Relaxed structures: SnCl2

Sheets with different numbers of layers were taken from layered SnCl2, stacked as in the bulk. Each sheet stands free in vacuum, and its atoms and in-plane lattice relaxed.

SnCl2 (C2/m), relaxed in r2SCAN+rVV10 (our DFT code):
{"group": "C2/m", "cell": {"a": 12.281, "b": 4.168, "c": 9.515, "beta": 91.66}, "sites": [["Cl", "4i", 0.0785, 0, 0.7201], ["Cl", "4i", 0.1457, 0.5, 0.4406], ["Cl", "4i", 0.1468, 0.5, 0.0686], ["Sn", "2a", 0, 0, 0], ["Sn", "4i", 0.2311, 0.5, 0.6972]]}

SnCl2 (C2/m), relaxed in LDA (SIESTA):
{"group": "C2/m", "cell": {"a": 12.131, "b": 4.1, "c": 9.1, "beta": 92.22}, "sites": [["Cl", "4i", 0.073, 0, 0.7122], ["Cl", "4i", 0.145, 0.5, 0.4311], ["Cl", "4i", 0.1529, 0.5, 0.0604], ["Sn", "2a", 0, 0, 0], ["Sn", "4i", 0.2316, 0.5, 0.7059]]}

A sheet of SnCl2 (C2/m), 1 layer, unstable to distortion according to a learned potential, relaxed in r2SCAN+rVV10 (our DFT code):
9
Lattice="4.1577 0 0 -2.0789 11.3479 0 0 0 16.7762" pbc="T T F"
Cl 2.079 0.928 6.729
Cl 0 5.772 6.943
Cl 2.079 8.568 7.443
Sn 2.079 3.867 7.855
Sn 0 0 8.388
Sn 0 7.481 8.921
Cl 0 2.78 9.333
Cl 2.079 5.575 9.833
Cl 0 10.42 10.047

A sheet of SnCl2 (C2/m), 1 layer, unstable to distortion according to a learned potential, relaxed in rVV10 (our DFT code):
9
Lattice="4.2328 0 0 -2.1164 11.2254 0 0 0 16.7762" pbc="T T F"
Cl 2.116 1.013 6.73
Cl 0 5.499 6.838
Cl 2.116 8.532 7.215
Sn 2.116 3.79 8.005
Sn 0 0 8.388
Sn 0 7.435 8.771
Cl 0 2.694 9.561
Cl 2.116 5.726 9.938
Cl 0 10.212 10.046

A sheet of SnCl2 (C2/m), 1 layer, unstable to distortion according to a learned potential, relaxed in LDA (SIESTA):
9
Lattice="4.0996 0 0 -2.0498 10.9119 0 0 0 16.7762" pbc="T T F"
Cl 2.05 0.939 6.727
Cl 0 5.465 6.897
Cl 2.05 8.247 7.351
Sn 2.05 3.692 7.855
Sn 0 0 8.388
Sn 0 7.22 8.921
Cl 0 2.665 9.425
Cl 2.05 5.447 9.879
Cl 0 9.972 10.05

A sheet of SnCl2 (C2/m), 2 layers, relaxed in r2SCAN+rVV10 (our DFT code):
18
Lattice="4.1204 0 0 -2.0602 11.5892 0 0 0 21.8996" pbc="T T F"
Cl 2.06 1.114 6.474
Cl 0 6.031 7.162
Sn 2.06 4.147 7.715
Cl 2.06 8.676 8.01
Sn 0 0.186 8.075
Cl 0 2.723 9.078
Sn 0 7.578 9.433
Cl 2.06 5.471 9.892
Cl 0 11.254 10.027
Cl 2.06 8.449 11.873
Cl 2.06 2.643 12.008
Sn 0 0.536 12.466
Cl 0 5.391 12.821
Sn 0 7.928 13.824
Cl 0 11.027 13.89
Sn 2.06 3.967 14.185
Cl 0 2.083 14.738
Cl 2.06 7 15.425

A sheet of SnCl2 (C2/m), 2 layers, relaxed in rVV10 (our DFT code):
18
Lattice="4.1919 0 0 -2.0959 11.4852 0 0 0 21.8996" pbc="T T F"
Cl 2.096 1.111 6.492
Cl 0 6.087 7.038
Sn 2.096 4.24 7.734
Cl 2.096 8.822 7.736
Sn 0 0.28 8.148
Cl 0 2.901 9.181
Sn 0 7.787 9.318
Cl 2.096 5.702 9.896
Cl 0 10.983 10.109
Cl 2.096 8.544 11.791
Cl 2.096 2.339 12.004
Sn 0 0.254 12.582
Cl 0 5.14 12.719
Sn 0 7.761 13.751
Sn 2.096 3.801 14.166
Cl 0 10.704 14.164
Cl 0 1.954 14.862
Cl 2.096 6.93 15.407

A sheet of SnCl2 (C2/m), 2 layers, relaxed in LDA (SIESTA):
18
Lattice="4.0908 0 0 -2.0454 11.051 0 0 0 21.8996" pbc="T T F"
Cl 2.045 1.036 6.588
Cl 0 5.764 7.219
Sn 2.045 3.939 7.806
Cl 2.045 8.323 7.908
Sn 0 0.125 8.189
Cl 0 2.667 9.265
Sn 0 7.349 9.513
Cl 2.045 5.357 9.991
Cl 0 10.545 10.125
Cl 2.045 8.243 11.774
Cl 2.045 2.38 11.908
Sn 0 0.388 12.386
Cl 0 5.07 12.634
Sn 0 7.612 13.711
Cl 0 10.465 13.991
Sn 2.045 3.798 14.094
Cl 0 1.974 14.681
Cl 2.045 6.701 15.312
